Relaxed structures: Rb2Na2ThO4

In Rb2Na2ThO4, every Na atom was replaced by Li, Ag or Cs. Each began in the structure of Rb2Na2ThO4, and the atoms and the lattice relaxed within its symmetry.

Rb2Na2ThO4 (C2/m), relaxed in r2SCAN+D4:
{"group": "C2/m", "cell": {"a": 13.043, "b": 3.76, "c": 9.215, "beta": 129.44}, "sites": [["Na", "4i", 0.1521, 0.5, 0.3819], ["O", "4i", 0.0609, 0.5, 0.9068], ["O", "4i", 0.2028, 0, 0.2935], ["Rb", "4i", 0.1676, 0, 0.7719], ["Th", "2a", 0, 0, 0]]}

Rb2Li2ThO4 (C2/m), relaxed in PBEsol:
{"group": "C2/m", "cell": {"a": 12.851, "b": 3.652, "c": 8.664, "beta": 131.63}, "sites": [["Li", "4i", 0.1674, 0.5, 0.3844], ["O", "4i", 0.048, 0.5, 0.8841], ["O", "4i", 0.2141, 0, 0.3208], ["Rb", "4i", 0.1556, 0, 0.749], ["Th", "2a", 0, 0, 0]]}

Rb2Li2ThO4 (C2/m), relaxed in r2SCAN+D4:
{"group": "C2/m", "cell": {"a": 12.906, "b": 3.662, "c": 8.714, "beta": 131.95}, "sites": [["Li", "4i", 0.1685, 0.5, 0.3854], ["O", "4i", 0.0472, 0.5, 0.8823], ["O", "4i", 0.2151, 0, 0.3223], ["Rb", "4i", 0.1534, 0, 0.7477], ["Th", "2a", 0, 0, 0]]}

Rb2Ag2ThO4 (C2/m), relaxed in r2SCAN+D4:
{"group": "C2/m", "cell": {"a": 13.374, "b": 3.794, "c": 9.506, "beta": 133.87}, "sites": [["Ag", "4i", 0.1359, 0.5, 0.8449], ["O", "4i", 0.0375, 0.5, 0.19], ["O", "4i", 0.227, 0, 0.185], ["Rb", "4i", 0.1562, 0, 0.538], ["Th", "2a", 0, 0, 0]]}

Rb2Cs2ThO4 (C2/m), relaxed in PBEsol:
{"group": "C2/m", "cell": {"a": 13.161, "b": 3.762, "c": 9.861, "beta": 116.87}, "sites": [["Cs", "4i", 0.1008, 0.5, 0.3861], ["O", "4i", 0.0727, 0.5, 0.9214], ["O", "4i", 0.1543, 0, 0.2326], ["Rb", "4i", 0.2145, 0, 0.8233], ["Th", "2a", 0, 0, 0]]}

Rb2Cs2ThO4 (C2/m), relaxed in r2SCAN+D4:
{"group": "C2/m", "cell": {"a": 13.241, "b": 3.784, "c": 9.747, "beta": 117.43}, "sites": [["Cs", "4i", 0.1026, 0.5, 0.3965], ["O", "4i", 0.0733, 0.5, 0.92], ["O", "4i", 0.1561, 0, 0.2375], ["Rb", "4i", 0.2127, 0, 0.8208], ["Th", "2a", 0, 0, 0]]}

Rb2Ag2ThO4 (C2/m), held on the lattice of Rb2Na2ThO4, relaxed in r2SCAN:
{"group": "C2/m", "cell": {"a": 13.112, "b": 3.766, "c": 9.224, "beta": 129.35}, "sites": [["Ag", "4i", 0.1407, 0.5, 0.4151], ["O", "4i", 0.0454, 0.5, 0.887], ["O", "4i", 0.2097, 0, 0.2791], ["Rb", "4i", 0.1578, 0, 0.7618], ["Th", "2a", 0, 0, 0]]}

Rb2Ag2ThO4 (C2/m), held on the lattice of Rb2Na2ThO4, relaxed in PBEsol:
{"group": "C2/m", "cell": {"a": 13.028, "b": 3.747, "c": 9.162, "beta": 128.93}, "sites": [["Ag", "4i", 0.1427, 0.5, 0.4143], ["O", "4i", 0.044, 0.5, 0.886], ["O", "4i", 0.2099, 0, 0.2789], ["Rb", "4i", 0.1569, 0, 0.7589], ["Th", "2a", 0, 0, 0]]}

Rb2Ag2ThO4 (C2/m), held on the lattice of Rb2Na2ThO4, relaxed in r2SCAN+D4:
{"group": "C2/m", "cell": {"a": 13.044, "b": 3.76, "c": 9.215, "beta": 129.44}, "sites": [["Ag", "4i", 0.1398, 0.5, 0.4145], ["O", "4i", 0.0465, 0.5, 0.888], ["O", "4i", 0.2104, 0, 0.28], ["Rb", "4i", 0.157, 0, 0.7611], ["Th", "2a", 0, 0, 0]]}
